Relaxed structures: Ge15Si

One point defect at a time was put into Ge15Si: Ge vacancy (site 2 of 15); Ge vacancy (site 14 of 15). The perfect cell has 32 atoms. Its lattice was held, and the atoms relaxed.

Ge15Si (Pm), relaxed in PBE (GPAW):
{"group": "Pm", "cell": {"a": 7.022, "b": 4.059, "c": 13.312, "beta": 90.01}, "sites": [["Ge", "1a", 0.0004, 0, 0.9076], ["Ge", "1a", 0.0006, 0, 0.5919], ["Ge", "1a", 0.0008, 0, 0.0947], ["Ge", "1a", 0.0048, 0, 0.4044], ["Ge", "1a", 0.3333, 0, 0.6558], ["Ge", "1a", 0.3334, 0, 0.8441], ["Ge", "1a", 0.6664, 0, 0.344], ["Ge", "1a", 0.6665, 0, 0.1558], ["Ge", "1b", 0.1666, 0.5, 0.1594], ["Ge", "1b", 0.4955, 0.5, 0.4055], ["Ge", "1b", 0.4992, 0.5, 0.5925], ["Ge", "1b", 0.4992, 0.5, 0.0939], ["Ge", "1b", 0.4996, 0.5, 0.9071], ["Ge", "1b", 0.8335, 0.5, 0.6549], ["Ge", "1b", 0.8335, 0.5, 0.8442], ["Si", "1b", 0.1669, 0.5, 0.3444]]}

A neutral Ge vacancy (site 2 of 15) in Ge15Si (Pm), 32-atom cell, relaxed in PBE (GPAW):
31
Lattice="-7.0221 4.0592 -0.0006 7.0221 4.0592 0.0006 -0.0012 -4.0592 -13.3118" pbc="T T T"
Ge -3.503 2.019 -12.068
Ge 3.519 2.041 -12.068
Ge -0.016 4.059 -12.086
Ge -0.012 0 -12.02
Ge -4.711 0 -11.196
Ge 2.349 0 -11.223
Ge -1.166 -2.049 -11.146
Ge -1.166 2.049 -11.146
Ge 2.336 0 -8.71
Si 5.852 2.004 -8.658
Si -1.17 2.056 -8.658
Ge 2.262 4.059 -8.651
Ge -0.05 0 -7.896
Ge -3.49 2.012 -7.892
Ge 3.532 2.047 -7.892
Ge -0.083 4.059 -7.644
Ge 0.051 0 -5.395
Ge 3.504 2.008 -5.4
Ge -3.518 2.051 -5.4
Ge 1.075 2.227 -4.697
Ge -2.123 4.059 -4.733
Ge 1.075 5.892 -4.697
Ge -2.323 0 -4.643
Ge -2.295 4.059 -2.175
Ge 1.175 2.039 -2.149
Ge 4.682 4.059 -2.118
Ge 1.175 6.08 -2.149
Ge 0.003 0 -1.279
Ge -3.495 2.045 -1.276
Ge 3.527 2.014 -1.275
Ge 0.014 4.059 -1.211

A neutral Ge vacancy (site 14 of 15) in Ge15Si (Pm), 32-atom cell, relaxed in PBE (GPAW):
31
Lattice="-7.0221 4.0592 -0.0006 7.0221 4.0592 0.0006 -0.0012 -4.0592 -13.3118" pbc="T T T"
Ge 3.525 1.999 -12.142
Ge -3.497 2.06 -12.143
Ge -0.035 4.059 -12.131
Ge 0.003 0 -12.045
Ge -4.676 0 -11.33
Ge -1.179 -2.029 -11.206
Ge 2.35 0 -11.199
Ge -1.179 2.029 -11.206
Ge 2.345 4.059 -8.78
Si -1.179 2.032 -8.727
Si 5.843 2.028 -8.726
Ge 2.354 0 -8.638
Ge -0.061 0 -7.893
Ge -3.469 1.99 -7.865
Ge 3.553 2.069 -7.864
Ge -0.027 4.059 -7.947
Ge -0.005 4.059 -5.452
Ge -0.08 0 -5.35
Ge -3.467 1.957 -5.329
Ge 3.555 2.102 -5.328
Ge -5.854 2.029 -4.619
Ge 1.168 2.03 -4.619
Ge -2.342 4.059 -4.604
Ge 4.69 4.059 -4.155
Ge 1.16 2.041 -2.11
Ge -2.33 4.059 -2.099
Ge 1.16 6.077 -2.11
Ge -3.467 1.944 -1.357
Ge 3.555 2.115 -1.357
Ge -0.091 0 -1.348
Ge 0 4.059 -1.235
